Relaxed structures: VSnO4

Films of VSnO4 were cut with (100) or (110) faces. Each has the bulk's composition, and bare surfaces. Indices refer to the conventional cell of the ordered crystal (I41md). On the tetragonal axes of the simpler crystal in which V and Sn aren't told apart, (100) is of the type {110} and (110) is of the type {100}. The in-plane lattice was held at the bulk's, and all atoms relaxed.

VSnO4 (I41md), spin-polarized, relaxed in r2SCAN:
{"group": "I4_1md", "cell": {"a": 6.513, "c": 6.196}, "sites": [["O", "8b", 0, 0.1907, 0.0126], ["O", "8b", 0, 0.2025, 0.4909], ["Sn", "4a", 0, 0, 0.7497], ["V", "4a", 0, 0, 0.2478]]}

VSnO4 (I41md), spin-polarized, relaxed in PBEsol:
{"group": "I4_1md", "cell": {"a": 6.534, "c": 6.146}, "sites": [["O", "8b", 0, 0.1912, 0.0164], ["O", "8b", 0, 0.1992, 0.4833], ["Sn", "4a", 0, 0, 0.7511], ["V", "4a", 0, 0, 0.2539]]}

VSnO4 (I41md), spin-polarized, relaxed in r2SCAN+D3(BJ)-ATM:
{"group": "I4_1md", "cell": {"a": 6.501, "c": 6.189}, "sites": [["O", "8b", 0, 0.1907, 0.0125], ["O", "8b", 0, 0.2026, 0.4909], ["Sn", "4a", 0, 0, 0.7497], ["V", "4a", 0, 0, 0.2479]]}

The (100) surface of VSnO4 (I41md), 9.8 Å film, spin-polarized, relaxed in PBEsol (doubtful):
36
Lattice="6.5342 0 0 0 6.1462 0 0 0 22.1373" pbc="T T F"
O 0 1.404 6.438
O 0 4.799 6.659
V 0 0.152 7.526
O 2.036 2.851 7.584
O 4.498 2.851 7.584
Sn 3.267 4.624 7.633
O 1.994 0.224 7.7
O 4.54 0.224 7.7
Sn 0 3.093 7.828
V 3.267 1.535 8.047
O 0 1.423 9.012
O 0 4.593 9.197
O 3.267 4.492 9.73
O 3.267 1.581 9.787
Sn 0 1.516 11.069
O 1.343 3.093 11.069
V 3.267 3.126 11.069
O 5.192 3.093 11.069
V 0 4.582 11.069
Sn 3.267 6.036 11.069
O 1.263 6.056 11.069
O 5.271 6.056 11.069
O 3.267 1.581 12.351
O 3.267 4.492 12.407
O 0 4.593 12.94
O 0 1.423 13.125
V 3.267 1.535 14.09
Sn 0 3.093 14.309
O 1.994 0.224 14.437
O 4.54 0.224 14.437
Sn 3.267 4.624 14.505
V 0 0.152 14.612
O 2.036 2.851 14.553
O 4.498 2.851 14.553
O 0 4.799 15.479
O 0 1.404 15.699

The (100) surface of VSnO4 (I41md), 9.8 Å film, spin-polarized, relaxed in r2SCAN+D3(BJ)-ATM:
36
Lattice="6.5009 0 0 0 6.1894 0 0 0 22.1373" pbc="T T F"
O 0 1.431 6.475
O 0 4.818 6.626
V 0 0.105 7.501
O 2.032 3.026 7.542
O 4.469 3.026 7.542
O 2.004 0.093 7.64
O 4.496 0.093 7.64
Sn 0 3.114 7.818
Sn 3.25 4.657 7.814
V 3.25 1.54 7.987
O 0 1.451 8.998
O 0 4.627 9.187
O 3.25 1.566 9.741
O 3.25 4.553 9.774
Sn 0 1.521 11.069
O 1.314 3.101 11.069
V 3.25 3.083 11.069
O 5.187 3.101 11.069
V 0 4.604 11.069
O 1.265 6.119 11.069
Sn 3.25 6.111 11.069
O 5.236 6.119 11.069
O 3.25 1.566 12.396
O 3.25 4.553 12.363
O 0 4.627 12.95
O 0 1.451 13.139
V 3.25 1.54 14.151
Sn 0 3.114 14.319
Sn 3.25 4.657 14.323
O 2.004 0.093 14.497
O 4.496 0.093 14.497
V 0 0.105 14.636
O 2.032 3.026 14.596
O 4.469 3.026 14.596
O 0 4.818 15.511
O 0 1.431 15.663

The (110) surface of VSnO4 (I41md), 13.9 Å film, spin-polarized, relaxed in r2SCAN:
36
Lattice="5.5502 0.0296 0 -2.1183 5.1302 0 0 0 26.3915" pbc="T T F"
O 2.088 0.277 6.467
O 4.098 3.091 6.47
Sn 3.634 1.323 7.458
V -0.366 4.019 7.452
O 1.476 4.491 8.104
O -0.158 2.039 8.289
O -1.317 4.651 8.797
O 2.443 2.02 8.868
V 0.799 1.337 9.749
Sn 2.509 3.875 9.747
O 4.755 0.611 10.602
O 0.861 3.053 10.578
O 1.994 0.594 11.119
O 3.664 3.059 11.162
V 3.572 1.336 12.056
Sn -0.258 3.885 12.05
O -0.389 2.023 12.881
O 1.435 4.685 12.967
O 2.494 2.12 13.424
O -1.448 4.588 13.51
Sn 0.802 1.32 14.341
V 2.513 3.901 14.336
O 4.723 0.494 15.229
O 0.935 3.16 15.273
O 1.92 0.488 15.814
O 3.696 3.176 15.789
Sn 3.568 1.31 16.645
V -0.26 3.902 16.642
O 1.384 4.585 17.524
O -0.258 2.086 17.595
O -1.217 4.604 18.102
O 2.536 1.926 18.288
V 0.693 1.454 18.939
Sn 2.575 3.888 18.934
O 5.157 0.526 19.921
O 1.029 2.842 19.924

The (110) surface of VSnO4 (I41md), 13.9 Å film, spin-polarized, relaxed in PBEsol (doubtful):
36
Lattice="5.549 0 0 -2.1452 5.1176 0 0 0 26.3915" pbc="T T F"
O 2.015 0.245 6.435
O 4.11 3.115 6.44
Sn 3.63 1.282 7.37
V -0.382 4.016 7.468
O 1.406 4.409 8.091
O -0.173 2.103 8.33
O -1.354 4.681 8.799
O 2.427 1.952 8.855
V 0.762 1.352 9.698
Sn 2.5 3.826 9.72
O 4.798 0.589 10.597
O 0.869 3.003 10.607
O 2.033 0.602 11.13
O 3.653 2.986 11.147
V 3.553 1.28 12.047
Sn -0.279 3.864 12.049
O -0.412 1.991 12.881
O 1.431 4.694 12.967
O 2.504 2.135 13.425
O -1.484 4.549 13.511
Sn 0.794 1.306 14.342
V 2.481 3.839 14.344
O 4.726 0.427 15.245
O 0.96 3.161 15.261
O 1.942 0.444 15.785
O 3.725 3.147 15.794
Sn 3.573 1.267 16.672
V -0.311 3.911 16.693
O 1.355 4.511 17.536
O -0.281 2.123 17.593
O -1.246 4.662 18.061
O 2.479 1.851 18.3
V 0.691 1.457 18.923
Sn 2.558 3.841 19.022
O 5.183 0.556 19.952
O 0.942 2.804 19.957

The (110) surface of VSnO4 (I41md), 13.9 Å film, spin-polarized, relaxed in r2SCAN+D3(BJ)-ATM:
36
Lattice="5.5414 0.031 0 -2.1136 5.1226 0 0 0 26.3915" pbc="T T F"
O 2.083 0.278 6.477
O 4.086 3.089 6.48
Sn 3.629 1.321 7.465
V -0.365 4.011 7.461
O 1.479 4.483 8.108
O -0.155 2.037 8.293
O -1.311 4.644 8.808
O 2.442 2.015 8.879
V 0.8 1.334 9.756
Sn 2.506 3.871 9.753
O 4.745 0.613 10.606
O 0.857 3.052 10.579
O 1.988 0.597 11.124
O 3.657 3.058 11.168
V 3.568 1.334 12.057
Sn -0.256 3.879 12.053
O -0.386 2.019 12.88
O 1.436 4.68 12.966
O 2.493 2.118 13.426
O -1.443 4.58 13.511
Sn 0.801 1.318 14.339
V 2.511 3.895 14.335
O 4.713 0.496 15.223
O 0.931 3.158 15.267
O 1.914 0.49 15.812
O 3.688 3.175 15.786
Sn 3.563 1.31 16.639
V -0.257 3.895 16.635
O 1.385 4.576 17.513
O -0.254 2.083 17.583
O -1.212 4.598 18.099
O 2.536 1.922 18.284
V 0.692 1.45 18.931
Sn 2.572 3.882 18.926
O 5.143 0.528 19.912
O 1.027 2.84 19.915
